Crystal record: CaMg2P2 (I4/mmm)

CaMg2P2 was derived from BaMg2P2 (I4/mmm) by replacing Ba by Ca.

How was it computed?
VASP relaxed the cell in HSE06, with PBE PAW potentials (Mg, P, Ca_sv), a 520 eV cutoff, Gaussian smearing of 0.02 eV, 25% exact exchange screened at 0.2 1/Å, and energies, forces and stresses corrected to twice the k-points along each axis by r2SCAN's change. A copy was also relaxed with r2SCAN (VASP) and the machine-learned potential MACE-MPA-0.

Computing times, on virtual CPUs of a shared AMD EPYC server
Method | k-points | One run
HSE06 (VASP) | 4×4×4 | not given
r2SCAN (VASP) | 7×7×7 | not given
LMBJ (VASP) | 7×7×7 | not given
TASK (GPAW) | 7×7×7 | 5 min on 2 CPUs
B3PW91 (VASP) | 4×4×4 | not given
MACE-MPA-0 | n/a | under 1 s on 1 CPU
One run is the wall time to compute the 5-atom cell from scratch, at fixed geometry with those k-points, plus any analysis of its bands, orbitals and charges, which differs between methods. Semilocal runs correct the energies, forces and stresses of HSE06 (VASP) for a coarse k-mesh, and a single run's time leaves them out.

A machine-learned potential finds that this structure, once disturbed, distorts and gains at least 81 meV per atom. The formation energy's elemental references include orthorhombic P. The HSE06 k-mesh is coarse, which can put its gap about 0.05 eV off.

Where are the atoms?
The crystal is tetragonal (I4/mmm). Its primitive cell in JSON:
{"lattice_angstrom": [[-4.0763, 0.0, 0.0], [0.0, 4.0763, 0.0], [2.0381, -2.0381, -6.4224]], "species": ["Mg", "Mg", "P", "P", "Ca"], "fractional": [[0.75, 0.25, 0.5], [0.25, 0.75, 0.5], [0.6297, 0.6297, 0.2594], [0.3703, 0.3703, 0.7406], [0.0, 0.0, 0.0]]}

What does the calculation predict?
Method | Band gap (eV) | Formation energy (eV/atom) | Volume per atom (Å³) | Harmonic-mean hole mass (m_e)
HSE06 | 1.02 | −0.831 | 21.34 | 0.42
r2SCAN | 0.81 | −0.895 | 21.39 | 0.45
MACE-MPA-0 | n/a | −0.741 | 21.50 | n/a

In HSE06 the gap is indirect. PBEsol in the program Quantum ESPRESSO disagrees on the band gap, giving 0.19 eV. The hybrid B3PW91 in the program VASP disagrees on the band gap, giving 1.47 eV.

What is known of its stability?
At 0 K, PBEsol in the program Quantum ESPRESSO finds a vibration that is very soft or unstable.